Relaxed structures: AuGaSe2

Films of AuGaSe2 with (010) faces were cut to different thicknesses. Each has the bulk's composition, and bare surfaces. Indices refer to the conventional cell of the ordered crystal (Pna21). The in-plane lattice was held at the bulk's, and all atoms relaxed.

AuGaSe2 (Pna21), relaxed in r2SCAN (VASP):
{"group": "Pna2_1", "cell": {"a": 6.731, "b": 8.836, "c": 6.783}, "sites": [["Au", "4a", 0.0455, 0.2319, 0.9753], ["Ga", "4a", 0.0606, 0.6331, 0.0694], ["Se", "4a", 0.0843, 0.1223, 0.645], ["Se", "4a", 0.0979, 0.5893, 0.7091]]}

The (010) surface of AuGaSe2 (Pna21), 4.3 Å film, relaxed in HSE06 (VASP):
8
Lattice="6.7948 0 0 0 6.7998 0 0 0 15.6702" pbc="T T F"
Se 1.128 3.031 6.592
Se 5.323 6.431 6.592
Ga 6.623 1.331 7.835
Au 3.226 3.031 7.835
Ga 6.623 4.731 7.835
Au 3.226 6.431 7.835
Se 5.323 3.031 9.078
Se 1.128 6.431 9.078

The (010) surface of AuGaSe2 (Pna21), 4.3 Å film, relaxed in PBEsol (GPAW):
8
Lattice="6.7524 0 0 0 6.7299 0 0 0 15.6702" pbc="T T F"
Se 1.133 3 6.56
Se 5.278 6.365 6.56
Ga 6.582 1.318 7.835
Au 3.205 3 7.835
Ga 6.582 4.683 7.835
Au 3.205 6.365 7.835
Se 5.278 3 9.11
Se 1.133 6.365 9.11

The (010) surface of AuGaSe2 (Pna21), 4.3 Å film, relaxed in r2SCAN (VASP):
8
Lattice="6.7825 0 0 0 6.7293 0 0 0 15.6702" pbc="T T F"
Se 1.135 3 6.576
Se 5.305 6.365 6.576
Ga 6.611 1.318 7.835
Au 3.22 3 7.835
Ga 6.611 4.682 7.835
Au 3.22 6.365 7.835
Se 5.305 3 9.095
Se 1.135 6.365 9.095

The (010) surface of AuGaSe2 (Pna21), 8.5 Å film, relaxed in HSE06 (VASP):
16
Lattice="6.7948 0 0 0 6.7998 0 0 0 19.9334" pbc="T T F"
Se 4.772 0.124 5.916
Se 1.169 2.677 6.934
Ga 6.623 0.742 7.269
Au 4.256 2.021 7.461
Au 3.031 6.192 7.507
Ga 0.317 3.815 8.85
Se 0.993 6.159 8.861
Se 4.642 3.886 8.991
Se 1.244 2.914 10.942
Se 4.391 0.641 11.072
Ga 3.715 2.984 11.083
Au 6.429 0.607 12.426
Au 0.859 4.779 12.473
Ga 3.226 6.057 12.664
Se 4.566 4.123 12.999
Se 1.375 6.676 14.018

The (010) surface of AuGaSe2 (Pna21), 8.5 Å film, relaxed in r2SCAN (VASP):
16
Lattice="6.7825 0 0 0 6.7293 0 0 0 19.9334" pbc="T T F"
Se 4.763 0.084 5.928
Se 1.185 2.711 6.922
Ga 6.592 0.799 7.293
Au 4.264 1.995 7.486
Au 3.006 6.161 7.547
Ga 0.331 3.819 8.857
Se 0.982 6.166 8.919
Se 4.635 3.871 9.002
Se 1.244 2.858 10.931
Se 4.373 0.563 11.014
Ga 3.722 2.911 11.077
Au 6.397 0.568 12.387
Au 0.873 4.734 12.447
Ga 3.2 5.93 12.641
Se 4.577 4.018 13.011
Se 1.371 6.645 14.005

The (010) surface of AuGaSe2 (Pna21), 12.8 Å film, relaxed in HSE06 (VASP):
24
Lattice="6.7948 0 0 0 6.7998 0 0 0 24.1966" pbc="T T F"
Se 4.782 0.283 5.829
Se 1.167 2.812 6.771
Ga 6.654 0.87 7.164
Au 4.281 2.158 7.41
Au 3.052 6.333 7.415
Ga 0.354 3.933 8.714
Se 1.012 6.278 8.76
Se 4.679 4.025 8.938
Se 1.334 2.941 10.719
Ga 3.775 3.14 11.034
Se 4.35 0.766 11.054
Au 6.662 0.686 11.882
Au 6.662 4.086 12.315
Se 4.35 4.166 13.143
Ga 3.775 6.54 13.163
Se 1.334 6.341 13.477
Se 4.679 0.626 15.258
Se 1.012 2.878 15.437
Ga 0.354 0.533 15.483
Au 3.052 2.933 16.781
Au 4.281 5.558 16.787
Ga 6.654 4.27 17.033
Se 1.167 6.212 17.426
Se 4.782 3.683 18.367

The (010) surface of AuGaSe2 (Pna21), 12.8 Å film, relaxed in PBEsol (GPAW):
24
Lattice="6.7524 0 0 0 6.7299 0 0 0 24.1966" pbc="T T F"
Se 4.729 0.192 6.019
Se 1.278 2.792 6.914
Ga 6.573 0.934 7.36
Au 4.172 2.107 7.553
Au 3.097 6.194 7.749
Ga 0.347 3.937 8.815
Se 4.608 4.028 9.013
Se 0.986 6.28 9.003
Se 1.275 2.948 10.848
Se 4.322 0.636 10.964
Ga 3.75 3.009 11.09
Au 6.703 0.818 11.631
Au 6.703 4.183 12.566
Ga 3.75 6.374 13.106
Se 4.322 4.001 13.233
Se 1.275 6.313 13.349
Se 4.608 0.663 15.183
Se 0.986 2.915 15.194
Ga 0.347 0.572 15.382
Au 3.097 2.829 16.447
Au 4.172 5.471 16.644
Ga 6.573 4.299 16.836
Se 1.278 6.157 17.282
Se 4.729 3.557 18.177

The (010) surface of AuGaSe2 (Pna21), 12.8 Å film, relaxed in r2SCAN (VASP):
24
Lattice="6.7825 0 0 0 6.7293 0 0 0 24.1966" pbc="T T F"
Se 4.777 0.252 5.857
Se 1.186 2.847 6.766
Ga 6.622 0.932 7.21
Au 4.289 2.14 7.453
Au 3.032 6.306 7.469
Ga 0.388 3.946 8.729
Se 1.007 6.291 8.834
Se 4.686 4.022 8.961
Se 1.361 2.877 10.691
Se 4.315 0.688 10.992
Ga 3.796 3.088 11.043
Au 6.568 0.481 11.919
Au 6.568 3.846 12.277
Se 4.315 4.053 13.205
Ga 3.796 6.453 13.153
Se 1.361 6.241 13.505
Se 4.686 0.657 15.236
Se 1.007 2.926 15.362
Ga 0.388 0.581 15.468
Au 3.032 2.941 16.727
Au 4.289 5.505 16.744
Ga 6.622 4.297 16.986
Se 1.186 6.212 17.43
Se 4.777 3.616 18.34
